Relaxed structures: Ag2Cu3

One point defect at a time was put into Ag2Cu3: Ag-on-Cu antisite (next to 6 Ag and 6 Cu); Cu vacancy (next to 4 Ag and 8 Cu); Ag vacancy. The perfect cell has 30 atoms. Its lattice was held, and the atoms relaxed.

Ag2Cu3 (P42/m), relaxed in r2SCAN:
{"group": "P4_2/m", "cell": {"a": 5.988, "c": 3.855}, "sites": [["Ag", "4j", 0.2793, 0.395, 0.5], ["Cu", "2c", 0, 0.5, 0], ["Cu", "4j", 0.1027, 0.8217, 0.5]]}

Ag2Cu3 (P42/m), relaxed in r2SCAN+D3(BJ):
{"group": "P4_2/m", "cell": {"a": 5.94, "c": 3.824}, "sites": [["Ag", "4j", 0.2796, 0.3952, 0.5], ["Cu", "2c", 0, 0.5, 0], ["Cu", "4j", 0.1028, 0.8211, 0.5]]}

A neutral Ag-on-Cu antisite (next to 6 Ag and 6 Cu) in Ag2Cu3 (P42/m), 30-atom cell, relaxed in r2SCAN:
{"group": "P2/m", "cell": {"a": 5.988, "b": 11.565, "c": 5.988, "beta": 90.0}, "sites": [["Ag", "1c", 0, 0, 0.5], ["Ag", "2m", 0.4058, 0, 0.7216], ["Ag", "2n", 0.2797, 0.5, 0.395], ["Ag", "4o", 0.2852, 0.1722, 0.391], ["Ag", "4o", 0.393, 0.3357, 0.7215], ["Cu", "1e", 0.5, 0.5, 0], ["Cu", "2j", 0.5, 0.1688, 0], ["Cu", "2k", 0, 0.3342, 0.5], ["Cu", "2m", 0.1823, 0, 0.0929], ["Cu", "2n", 0.1012, 0.5, 0.8207], ["Cu", "4o", 0.1041, 0.1691, 0.8234], ["Cu", "4o", 0.1781, 0.3355, 0.1022]]}

A neutral Ag-on-Cu antisite (next to 6 Ag and 6 Cu) in Ag2Cu3 (P42/m), 30-atom cell, relaxed in PBEsol:
{"group": "P2/m", "cell": {"a": 5.944, "b": 11.481, "c": 5.944, "beta": 90.0}, "sites": [["Ag", "1c", 0, 0, 0.5], ["Ag", "2m", 0.4055, 0, 0.7207], ["Ag", "2n", 0.2805, 0.5, 0.3953], ["Ag", "4o", 0.2859, 0.1719, 0.3917], ["Ag", "4o", 0.3936, 0.3356, 0.7205], ["Cu", "1e", 0.5, 0.5, 0], ["Cu", "2j", 0.5, 0.1688, 0], ["Cu", "2k", 0, 0.3341, 0.5], ["Cu", "2m", 0.1834, 0, 0.0937], ["Cu", "2n", 0.1013, 0.5, 0.8194], ["Cu", "4o", 0.104, 0.1689, 0.8216], ["Cu", "4o", 0.1796, 0.3353, 0.1021]]}

A neutral Ag-on-Cu antisite (next to 6 Ag and 6 Cu) in Ag2Cu3 (P42/m), 30-atom cell, relaxed in r2SCAN+D3(BJ):
{"group": "P2/m", "cell": {"a": 5.94, "b": 11.472, "c": 5.94, "beta": 90.0}, "sites": [["Ag", "1c", 0, 0, 0.5], ["Ag", "2m", 0.4058, 0, 0.7213], ["Ag", "2n", 0.2799, 0.5, 0.3951], ["Ag", "4o", 0.2853, 0.1721, 0.3912], ["Ag", "4o", 0.3932, 0.3357, 0.7212], ["Cu", "1e", 0.5, 0.5, 0], ["Cu", "2j", 0.5, 0.1688, 0], ["Cu", "2k", 0, 0.3342, 0.5], ["Cu", "2m", 0.1826, 0, 0.0931], ["Cu", "2n", 0.1013, 0.5, 0.8203], ["Cu", "4o", 0.1041, 0.1691, 0.8228], ["Cu", "4o", 0.1786, 0.3354, 0.1022]]}

A neutral Cu vacancy (next to 4 Ag and 8 Cu) in Ag2Cu3 (P42/m), 30-atom cell, relaxed in r2SCAN:
29
Lattice="5.9883 0 0 0 5.9883 0 0 0 11.5655" pbc="T T T"
Ag 3.644 1.627 0
Cu 5.984 3.067 0
Ag 2.301 4.465 0
Cu 5.029 5.425 0
Ag 1.667 2.321 1.843
Ag 4.283 3.628 1.885
Cu 5.369 1.069 1.951
Cu 0.606 4.905 1.959
Cu 3.038 5.987 1.984
Cu 1.076 0.608 3.831
Cu 5.983 2.97 3.809
Ag 3.606 1.694 3.865
Ag 2.361 4.29 3.855
Cu 4.917 5.366 3.857
Cu 5.364 1.052 5.783
Ag 1.64 2.358 5.783
Ag 4.338 3.618 5.783
Cu 0.624 4.923 5.783
Cu 2.995 5.98 5.783
Cu 1.076 0.608 7.734
Ag 3.606 1.694 7.7
Ag 2.361 4.29 7.71
Cu 4.917 5.366 7.708
Cu 5.983 2.97 7.757
Cu 5.369 1.069 9.615
Cu 0.606 4.905 9.606
Cu 3.038 5.987 9.582
Ag 1.667 2.321 9.723
Ag 4.283 3.628 9.68

A neutral Cu vacancy (next to 4 Ag and 8 Cu) in Ag2Cu3 (P42/m), 30-atom cell, relaxed in PBEsol:
29
Lattice="5.9443 0 0 0 5.9443 0 0 0 11.4814" pbc="T T T"
Ag 3.602 1.621 0
Cu 5.938 3.018 0
Ag 2.29 4.412 0
Cu 4.978 5.378 0
Ag 1.662 2.312 1.837
Cu 5.333 1.072 1.927
Ag 4.249 3.598 1.872
Cu 0.604 4.863 1.942
Cu 3.011 5.942 1.963
Cu 1.076 0.606 3.806
Ag 3.58 1.686 3.833
Cu 5.94 2.953 3.786
Ag 2.348 4.256 3.826
Cu 4.873 5.328 3.826
Cu 5.326 1.056 5.741
Ag 1.639 2.346 5.741
Ag 4.297 3.59 5.741
Cu 0.618 4.878 5.741
Cu 2.973 5.939 5.741
Ag 3.58 1.686 7.648
Cu 1.076 0.606 7.676
Cu 5.94 2.953 7.696
Ag 2.348 4.256 7.656
Cu 4.873 5.328 7.655
Cu 0.604 4.863 9.54
Cu 3.011 5.942 9.519
Cu 5.333 1.072 9.555
Ag 1.662 2.312 9.644
Ag 4.249 3.598 9.61

A neutral Cu vacancy (next to 4 Ag and 8 Cu) in Ag2Cu3 (P42/m), 30-atom cell, relaxed in r2SCAN+D3(BJ):
29
Lattice="5.9403 0 0 0 5.9403 0 0 0 11.4723" pbc="T T T"
Ag 3.601 1.607 0
Cu 5.932 3.014 0
Ag 2.276 4.436 0
Cu 5.004 5.381 0
Ag 1.656 2.303 1.826
Cu 5.33 1.065 1.926
Ag 4.246 3.599 1.864
Cu 0.603 4.865 1.945
Cu 3.009 5.939 1.968
Cu 1.07 0.605 3.803
Ag 3.579 1.683 3.831
Cu 5.935 2.95 3.777
Ag 2.344 4.253 3.824
Cu 4.874 5.324 3.824
Cu 5.321 1.048 5.736
Ag 1.63 2.342 5.736
Ag 4.302 3.589 5.736
Cu 0.618 4.882 5.736
Cu 2.971 5.934 5.736
Ag 3.579 1.683 7.641
Ag 2.344 4.253 7.648
Cu 4.874 5.324 7.648
Cu 1.07 0.605 7.669
Cu 5.935 2.95 7.696
Cu 5.33 1.065 9.546
Cu 0.603 4.865 9.527
Cu 3.009 5.939 9.504
Ag 1.656 2.303 9.646
Ag 4.246 3.599 9.609

A neutral Ag vacancy in Ag2Cu3 (P42/m), 30-atom cell, relaxed in r2SCAN:
29
Lattice="5.9883 0 0 0 5.9883 0 0 0 11.5655" pbc="T T T"
Cu 1.153 0.534 0
Ag 3.644 1.693 0
Cu 0.013 3.057 0
Cu 4.933 5.398 0
Cu 2.943 5.952 1.822
Cu 5.399 1.069 1.897
Ag 1.695 2.408 1.851
Ag 4.27 3.661 1.87
Cu 0.624 4.888 1.87
Cu 1.06 0.619 3.819
Ag 3.617 1.662 3.808
Cu 5.987 2.984 3.806
Ag 2.361 4.324 3.833
Cu 4.919 5.367 3.837
Cu 2.995 0.004 5.783
Cu 5.361 1.062 5.783
Ag 1.666 2.361 5.783
Ag 4.322 3.608 5.783
Cu 0.616 4.924 5.783
Cu 1.06 0.619 7.746
Ag 2.361 4.324 7.732
Cu 4.919 5.367 7.728
Ag 3.617 1.662 7.758
Cu 5.987 2.984 7.759
Cu 5.399 1.069 9.669
Ag 1.695 2.408 9.714
Ag 4.27 3.661 9.696
Cu 0.624 4.888 9.696
Cu 2.943 5.952 9.744

A neutral Ag vacancy in Ag2Cu3 (P42/m), 30-atom cell, relaxed in PBEsol:
29
Lattice="5.9443 0 0 0 5.9443 0 0 0 11.4814" pbc="T T T"
Cu 1.144 0.534 0
Ag 3.613 1.688 0
Cu 0.014 3.027 0
Cu 4.881 5.356 0
Ag 1.688 2.39 1.841
Cu 2.927 5.909 1.812
Cu 5.357 1.072 1.883
Ag 4.236 3.629 1.857
Cu 0.62 4.845 1.856
Cu 1.063 0.613 3.792
Ag 3.588 1.657 3.782
Cu 5.943 2.963 3.781
Ag 2.347 4.285 3.806
Cu 4.874 5.328 3.808
Cu 2.973 0.004 5.741
Cu 5.323 1.063 5.741
Ag 1.661 2.347 5.741
Ag 4.284 3.58 5.741
Cu 0.611 4.878 5.741
Cu 1.063 0.613 7.69
Ag 3.588 1.657 7.7
Cu 5.943 2.963 7.7
Ag 2.347 4.285 7.675
Cu 4.874 5.328 7.674
Cu 5.357 1.072 9.598
Ag 1.688 2.39 9.641
Ag 4.236 3.629 9.625
Cu 0.62 4.845 9.625
Cu 2.927 5.909 9.669

A neutral Ag vacancy in Ag2Cu3 (P42/m), 30-atom cell, relaxed in r2SCAN+D3(BJ):
29
Lattice="5.9403 0 0 0 5.9403 0 0 0 11.4723" pbc="T T T"
Cu 1.144 0.524 0
Ag 3.615 1.689 0
Cu 0.019 3.037 0
Cu 4.878 5.356 0
Ag 1.684 2.392 1.832
Cu 0.622 4.844 1.849
Cu 2.919 5.9 1.798
Cu 5.356 1.064 1.88
Ag 4.232 3.632 1.852
Cu 1.055 0.615 3.786
Ag 3.585 1.648 3.774
Cu 5.938 2.96 3.774
Ag 2.343 4.288 3.804
Cu 4.879 5.322 3.804
Cu 2.972 0.004 5.736
Cu 5.318 1.056 5.736
Ag 1.654 2.343 5.736
Ag 4.286 3.576 5.736
Cu 0.611 4.882 5.736
Cu 1.055 0.615 7.687
Ag 3.585 1.648 7.699
Cu 5.938 2.96 7.698
Ag 2.343 4.288 7.669
Cu 4.879 5.322 7.668
Cu 5.356 1.064 9.592
Ag 1.684 2.392 9.64
Ag 4.232 3.632 9.62
Cu 0.622 4.844 9.623
Cu 2.919 5.9 9.674
